Relaxed structures: InGa2AlO6

In InGa2AlO6, one Al atom in 4 was replaced by Ge or Cd. All runs used one cell of 40 atoms, in which the atoms and the lattice relaxed.

Ge substituting for Al in InGa2AlO6 (R3), 1 in 4, relaxed in PBE (VASP):
{"group": "R3", "cell": {"a": 10.333, "c": 13.914}, "sites": [["Al", "9b", 0.1672, 0.3351, 0.9851], ["Ga", "3a", 0, 0, 0.3526], ["Ga", "3a", 0, 0, 0.8673], ["Ga", "9b", 0.0028, 0.5038, 0.8601], ["Ga", "9b", 0.1692, 0.8306, 0.6852], ["Ge", "3a", 0, 0, 0.6509], ["In", "3a", 0, 0, 0.14], ["In", "9b", 0.1665, 0.3339, 0.4704], ["O", "9b", 0.0072, 0.1708, 0.5867], ["O", "9b", 0.0103, 0.6711, 0.5868], ["O", "9b", 0.0131, 0.3637, 0.7449], ["O", "9b", 0.0164, 0.8652, 0.745], ["O", "9b", 0.0188, 0.8217, 0.079], ["O", "9b", 0.1616, 0.4903, 0.5872], ["O", "9b", 0.1622, 0.0042, 0.2537], ["O", "9b", 0.1796, 0.697, 0.0788]]}

Cd substituting for Al in InGa2AlO6 (R3), 1 in 4, spin-polarized, relaxed in PBE (VASP):
{"group": "R3", "cell": {"a": 10.384, "c": 13.901}, "sites": [["Al", "9b", 0.1663, 0.8317, 0.9844], ["Cd", "3a", 0, 0, 0.6365], ["Ga", "3a", 0, 0, 0.3519], ["Ga", "3a", 0, 0, 0.8609], ["Ga", "9b", 0.0083, 0.5043, 0.859], ["Ga", "9b", 0.168, 0.3396, 0.685], ["In", "3a", 0, 0, 0.138], ["In", "9b", 0.1662, 0.3348, 0.4696], ["O", "9b", 0.006, 0.6721, 0.5892], ["O", "9b", 0.0117, 0.2009, 0.5828], ["O", "9b", 0.0135, 0.366, 0.7441], ["O", "9b", 0.0189, 0.8218, 0.0794], ["O", "9b", 0.0232, 0.86, 0.7554], ["O", "9b", 0.1607, 0.008, 0.2531], ["O", "9b", 0.165, 0.4959, 0.5887], ["O", "9b", 0.1803, 0.6964, 0.0802]]}
